Relaxed structures: ZnHgSTe

In ZnHgSTe, one Te atom in 8 was replaced by As or Sb. All runs used one cell of 32 atoms, in which the atoms and the lattice relaxed.

As substituting for Te in ZnHgSTe (Pmm2), 1 in 8, relaxed in r2SCAN (VASP):
{"group": "Fmm2", "cell": {"a": 16.366, "b": 17.064, "c": 12.179}, "sites": [["As", "4a", 0, 0, 0.5868], ["Hg", "8d", 0.1077, 0, 0.4346], ["Hg", "8d", 0.127, 0, 0.9186], ["Hg", "16e", 0.1246, 0.2496, 0.4188], ["S", "16e", 0.1241, 0.1229, 0.3025], ["S", "16e", 0.125, 0.1251, 0.7989], ["Te", "4a", 0, 0, 0.0745], ["Te", "8b", 0.25, 0.25, 0.0767], ["Te", "8c", 0, 0.2492, 0.5763], ["Te", "8d", 0.248, 0, 0.5749], ["Zn", "8c", 0, 0.1192, 0.6931], ["Zn", "8c", 0, 0.1254, 0.201], ["Zn", "16e", 0.2484, 0.1242, 0.2019]]}

As substituting for Te in ZnHgSTe (Pmm2), 1 in 8, relaxed in PBEsol (VASP):
{"group": "Fmm2", "cell": {"a": 16.209, "b": 16.944, "c": 12.104}, "sites": [["As", "4a", 0, 0, 0.5865], ["Hg", "8d", 0.108, 0, 0.4327], ["Hg", "8d", 0.1268, 0, 0.9183], ["Hg", "16e", 0.1248, 0.2498, 0.4184], ["S", "16e", 0.1242, 0.123, 0.3033], ["S", "16e", 0.1249, 0.1251, 0.7995], ["Te", "4a", 0, 0, 0.075], ["Te", "8b", 0.25, 0.25, 0.077], ["Te", "8c", 0, 0.2494, 0.5762], ["Te", "8d", 0.2475, 0, 0.5745], ["Zn", "8c", 0, 0.1195, 0.693], ["Zn", "8c", 0, 0.1254, 0.2013], ["Zn", "16e", 0.2485, 0.124, 0.2019]]}

As substituting for Te in ZnHgSTe (Pmm2), 1 in 8, relaxed in LDA (CP2K):
{"group": "Fmm2", "cell": {"a": 16.081, "b": 16.801, "c": 11.988}, "sites": [["As", "4a", 0, 0, 0.5877], ["Hg", "8d", 0.1067, 0, 0.4318], ["Hg", "8d", 0.1268, 0, 0.9177], ["Hg", "16e", 0.125, 0.2496, 0.4177], ["S", "16e", 0.1241, 0.1228, 0.3033], ["S", "16e", 0.1249, 0.1252, 0.7997], ["Te", "4a", 0, 0, 0.0753], ["Te", "8b", 0.25, 0.25, 0.0777], ["Te", "8c", 0, 0.2491, 0.5764], ["Te", "8d", 0.2469, 0, 0.5743], ["Zn", "8c", 0, 0.1197, 0.6937], ["Zn", "8c", 0, 0.1257, 0.2013], ["Zn", "16e", 0.2487, 0.1237, 0.2022]]}

Sb substituting for Te in ZnHgSTe (Pmm2), 1 in 8, spin-polarized, relaxed in r2SCAN (VASP):
{"group": "Fmm2", "cell": {"a": 16.441, "b": 17.186, "c": 12.214}, "sites": [["Hg", "8d", 0.1096, 0, 0.4207], ["Hg", "8d", 0.1282, 0, 0.9217], ["Hg", "16e", 0.1258, 0.2472, 0.4213], ["S", "16e", 0.125, 0.1243, 0.2983], ["S", "16e", 0.1258, 0.1263, 0.8034], ["Sb", "4a", 0, 0, 0.5879], ["Te", "4a", 0, 0, 0.0743], ["Te", "8b", 0.25, 0.25, 0.0778], ["Te", "8c", 0, 0.2499, 0.0755], ["Te", "8d", 0.2437, 0, 0.5751], ["Zn", "8c", 0, 0.1256, 0.1983], ["Zn", "8c", 0, 0.1265, 0.7018], ["Zn", "16e", 0.2491, 0.1245, 0.701]]}

Sb substituting for Te in ZnHgSTe (Pmm2), 1 in 8, spin-polarized, relaxed in PBEsol (VASP):
{"group": "Fmm2", "cell": {"a": 16.23, "b": 17.061, "c": 12.174}, "sites": [["Hg", "8d", 0.1103, 0, 0.42], ["Hg", "8d", 0.1281, 0, 0.921], ["Hg", "16e", 0.1258, 0.2478, 0.4201], ["S", "16e", 0.125, 0.1245, 0.2995], ["S", "16e", 0.1256, 0.1261, 0.8039], ["Sb", "4a", 0, 0, 0.5873], ["Te", "4a", 0, 0, 0.0747], ["Te", "8b", 0.25, 0.25, 0.078], ["Te", "8c", 0, 0.2498, 0.0757], ["Te", "8d", 0.2441, 0, 0.5751], ["Zn", "8c", 0, 0.1254, 0.1987], ["Zn", "8c", 0, 0.1263, 0.7014], ["Zn", "16e", 0.2493, 0.1244, 0.701]]}

Sb substituting for Te in ZnHgSTe (Pmm2), 1 in 8, spin-polarized, relaxed in LDA (CP2K):
{"group": "Fmm2", "cell": {"a": 16.094, "b": 16.922, "c": 12.059}, "sites": [["Hg", "8d", 0.1103, 0, 0.42], ["Hg", "8d", 0.1277, 0, 0.9194], ["Hg", "16e", 0.1259, 0.2478, 0.4194], ["S", "16e", 0.1249, 0.1243, 0.2998], ["S", "16e", 0.1257, 0.1263, 0.8038], ["Sb", "4a", 0, 0, 0.5881], ["Te", "4a", 0, 0, 0.0749], ["Te", "8b", 0.25, 0.25, 0.0787], ["Te", "8c", 0, 0.2499, 0.076], ["Te", "8d", 0.2446, 0, 0.5751], ["Zn", "8c", 0, 0.1254, 0.199], ["Zn", "8c", 0, 0.1261, 0.7017], ["Zn", "16e", 0.2495, 0.1242, 0.7013]]}
